Relaxed structures: B6N5P

In B6N5P, every P atom was replaced by As or Sb. Each began in the structure of B6N5P, and the atoms and the lattice relaxed within its symmetry.

B6N5As (Cm), unstable to distortion according to a learned potential, relaxed in r2SCAN:
{"group": "Cm", "cell": {"a": 10.081, "b": 2.687, "c": 6.533, "beta": 106.16}, "sites": [["As", "2a", 0.3999, 0, 0.9278], ["B", "2a", 0.0716, 0.5, 0.1406], ["B", "2a", 0.1114, 0.5, 0.7107], ["B", "2a", 0.2204, 0, 0.4465], ["B", "2a", 0.2611, 0, 0.0761], ["B", "2a", 0.387, 0.5, 0.7264], ["B", "2a", 0.4468, 0.5, 0.3877], ["N", "2a", 0.0194, 0, 0.6387], ["N", "2a", 0.0764, 0, 0.2792], ["N", "2a", 0.1764, 0.5, 0.0048], ["N", "2a", 0.2328, 0.5, 0.5836], ["N", "2a", 0.3469, 0, 0.3279]]}

B6N5As (Cm), unstable to distortion according to a learned potential, relaxed in PBEsol:
{"group": "Cm", "cell": {"a": 10.065, "b": 2.679, "c": 6.507, "beta": 106.21}, "sites": [["As", "2a", 0.3997, 0, 0.9281], ["B", "2a", 0.0718, 0.5, 0.1411], ["B", "2a", 0.1118, 0.5, 0.7134], ["B", "2a", 0.2207, 0, 0.4471], ["B", "2a", 0.2605, 0, 0.0763], ["B", "2a", 0.3871, 0.5, 0.7244], ["B", "2a", 0.447, 0.5, 0.3874], ["N", "2a", 0.0198, 0, 0.6391], ["N", "2a", 0.0765, 0, 0.2789], ["N", "2a", 0.1758, 0.5, 0.0027], ["N", "2a", 0.2325, 0.5, 0.584], ["N", "2a", 0.3468, 0, 0.3276]]}

B6N5Sb (Cm), unstable to distortion according to a learned potential, relaxed in r2SCAN:
{"group": "Cm", "cell": {"a": 9.691, "b": 2.629, "c": 8.064, "beta": 109.87}, "sites": [["B", "2a", 0.0511, 0, 0.6106], ["B", "2a", 0.0894, 0, 0.3177], ["B", "2a", 0.2502, 0.5, 0.8556], ["B", "2a", 0.2707, 0.5, 0.5679], ["B", "2a", 0.3691, 0, 0.3547], ["B", "2a", 0.4403, 0, 0.8196], ["N", "2a", 0.1471, 0.5, 0.6592], ["N", "2a", 0.252, 0, 0.4527], ["N", "2a", 0.3243, 0, 0.898], ["N", "2a", 0.4362, 0.5, 0.7091], ["N", "2a", 0.4679, 0.5, 0.4004], ["Sb", "2a", 0.1515, 0.5, 0.1045]]}

B6N5Sb (Cm), unstable to distortion according to a learned potential, relaxed in PBEsol:
{"group": "Cm", "cell": {"a": 9.667, "b": 2.623, "c": 8.052, "beta": 110.04}, "sites": [["B", "2a", 0.0595, 0.5, 0.1812], ["B", "2a", 0.1313, 0.5, 0.6451], ["B", "2a", 0.2295, 0, 0.4323], ["B", "2a", 0.2501, 0, 0.1443], ["B", "2a", 0.4111, 0.5, 0.6817], ["B", "2a", 0.4491, 0.5, 0.39], ["N", "2a", 0.0327, 0, 0.5997], ["N", "2a", 0.0635, 0, 0.2909], ["N", "2a", 0.1748, 0.5, 0.1008], ["N", "2a", 0.2484, 0.5, 0.5478], ["N", "2a", 0.3528, 0, 0.3411], ["Sb", "2a", 0.347, 0, 0.895]]}
